Computed properties of InSbNP (R3m)

InSbNP was modelled from InGaNP (R3m; itself made from GaN by substitution) by replacing Ga by Sb.

Method
We optimised the atoms and lattice with plane-wave PBEsol in VASP, keeping the symmetry. We then ran r2SCAN (VASP) on the result. For comparison we relaxed it with the machine-learned potential SevenNet-l3i5.

Computing times, on virtual CPUs of a shared server
Method | k-points | One run
PBEsol (VASP) | 12×12×12 | 2.4 min on 1 CPU
r2SCAN (VASP) | 12×12×12 | 4.1 min on 2 CPUs
SevenNet-l3i5 | n/a | 1.6 s on 1 CPU
One run is the wall time to compute the 4-atom cell from scratch, at fixed geometry with those k-points, plus any analysis of its bands, orbitals and charges, which differs between methods.

A machine-learned potential finds that this structure, once disturbed, distorts and gains at least 97 meV per atom. The formation energy's elemental references include orthorhombic P.

Structure
{"space_group": "R3m (No. 160, hexagonal axes)", "abc_angstrom": [4.054, 4.054, 17.494], "angles": [90, 90, 120], "sites": [["N", "3a", 0, 0, 0.8642], ["P", "3a", 0, 0, 0.3754], ["Sb", "3a", 0, 0, 0.5203], ["In", "3a", 0, 0, 0.9901]]}

In has 1 N at 2.20 and 3 P at 2.51 Å; Sb has 3 N at 2.35 and 1 P at 2.54 Å.

Properties
Property | Method and value
Band gap (eV) | PBEsol gives 0.08, r2SCAN gives 0.30
Formation energy (eV/atom) | PBEsol gives 0.262, SevenNet-l3i5 gives 0.299
Volume per atom (Å³) | PBEsol gives 20.75, SevenNet-l3i5 gives 22.34

Stability
At 0 K, SevenNet-l3i5 finds it unstable against strain. In PBEsol it is unstable against its elements.